NbW3S8 (Imm2)

The starting structure is that of WS2 (P6_3/mmc), with 1/4 of the W replaced by Nb in one ordered arrangement.

PBE+D3(BJ): plane-wave DFT (VASP), gave the structure

Computing times, on virtual CPUs of a shared server
Method | k-points | One run
PBE+D3(BJ) (VASP) | 10×10×10 | 2.8 min on 8 CPUs
r2SCAN+rVV10 (VASP) | 10×10×10 | 6.3 min on 16 CPUs
One run is the wall time to compute the 12-atom cell from scratch, at fixed geometry with those k-points, plus any analysis of its bands, orbitals and charges, which differs between methods.

The density of states is a broadened average over interpolated bands, and can be 20% or more from the value at the Fermi level itself. The formation energy's elemental references include the S8 molecule.

Property | PBE+D3(BJ)
Formation energy (eV/atom) | −0.998
Density of states within 0.4 eV of E_F (states/eV per atom) | 0.23

The crystal is orthorhombic, Imm2 (No. 44), with a = 3.191 Å, b = 23.963 Å, c = 5.533 Å. Its sites are S 4d (0, 0.1850, 0.333), 4d (0, 0.0650, 0.671), 4d (0, 0.3151, 0.334), 4d (0, 0.4336, 0.662); Nb 2a (0, 0, 0.329); W 4d (0, 1/4, 0.667), 2b (0, 1/2, 0.337).